Relaxed structures: HgZn4STe4

In HgZn4STe4, every Hg atom was replaced by Mg or Cd. Each began in the structure of HgZn4STe4, and the atoms and the lattice relaxed within its symmetry.

HgZn4STe4 (I-4), relaxed in LDA+U (VASP):
{"group": "I-4", "cell": {"a": 9.343, "c": 5.923}, "sites": [["Hg", "2d", 0, 0.5, 0.75], ["S", "2a", 0, 0, 0], ["Te", "8g", 0.1088, 0.2835, 0.4817], ["Zn", "8g", 0.0913, 0.8191, 0.2239]]}

HgZn4STe4 (I-4), relaxed in PBE0-1/3 (our DFT code):
{"group": "I-4", "cell": {"a": 9.569, "c": 6.059}, "sites": [["Hg", "2d", 0, 0.5, 0.75], ["S", "2a", 0, 0, 0], ["Te", "8g", 0.1072, 0.2861, 0.4854], ["Zn", "8g", 0.0917, 0.8176, 0.2257]]}

MgZn4STe4 (I-4), relaxed in PBEsol (our DFT code):
{"group": "I-4", "cell": {"a": 9.461, "c": 5.998}, "sites": [["Mg", "2d", 0, 0.5, 0.75], ["S", "2a", 0, 0, 0], ["Te", "8g", 0.1056, 0.2867, 0.4858], ["Zn", "8g", 0.0925, 0.8181, 0.2246]]}

MgZn4STe4 (I-4), relaxed in LDA+U (VASP):
{"group": "I-4", "cell": {"a": 9.328, "c": 5.913}, "sites": [["Mg", "2d", 0, 0.5, 0.75], ["S", "2a", 0, 0, 0], ["Te", "8g", 0.1063, 0.2857, 0.4845], ["Zn", "8g", 0.092, 0.8188, 0.2238]]}

MgZn4STe4 (I-4), relaxed in PBE0-1/3 (our DFT code):
{"group": "I-4", "cell": {"a": 9.548, "c": 6.046}, "sites": [["Mg", "2d", 0, 0.5, 0.75], ["S", "2a", 0, 0, 0], ["Te", "8g", 0.105, 0.2884, 0.4886], ["Zn", "8g", 0.0922, 0.8172, 0.2257]]}

CdZn4STe4 (I-4), relaxed in PBEsol (our DFT code):
{"group": "I-4", "cell": {"a": 9.475, "c": 6.004}, "sites": [["Cd", "2d", 0, 0.5, 0.75], ["S", "2a", 0, 0, 0], ["Te", "8g", 0.1072, 0.2853, 0.484], ["Zn", "8g", 0.092, 0.8183, 0.2247]]}

CdZn4STe4 (I-4), relaxed in LDA+U (VASP):
{"group": "I-4", "cell": {"a": 9.339, "c": 5.917}, "sites": [["Cd", "2d", 0, 0.5, 0.75], ["S", "2a", 0, 0, 0], ["Te", "8g", 0.1079, 0.2843, 0.4827], ["Zn", "8g", 0.0916, 0.819, 0.224]]}

CdZn4STe4 (I-4), relaxed in PBE0-1/3 (our DFT code):
{"group": "I-4", "cell": {"a": 9.573, "c": 6.062}, "sites": [["Cd", "2d", 0, 0.5, 0.75], ["S", "2a", 0, 0, 0], ["Te", "8g", 0.107, 0.2861, 0.4852], ["Zn", "8g", 0.0919, 0.8177, 0.2259]]}
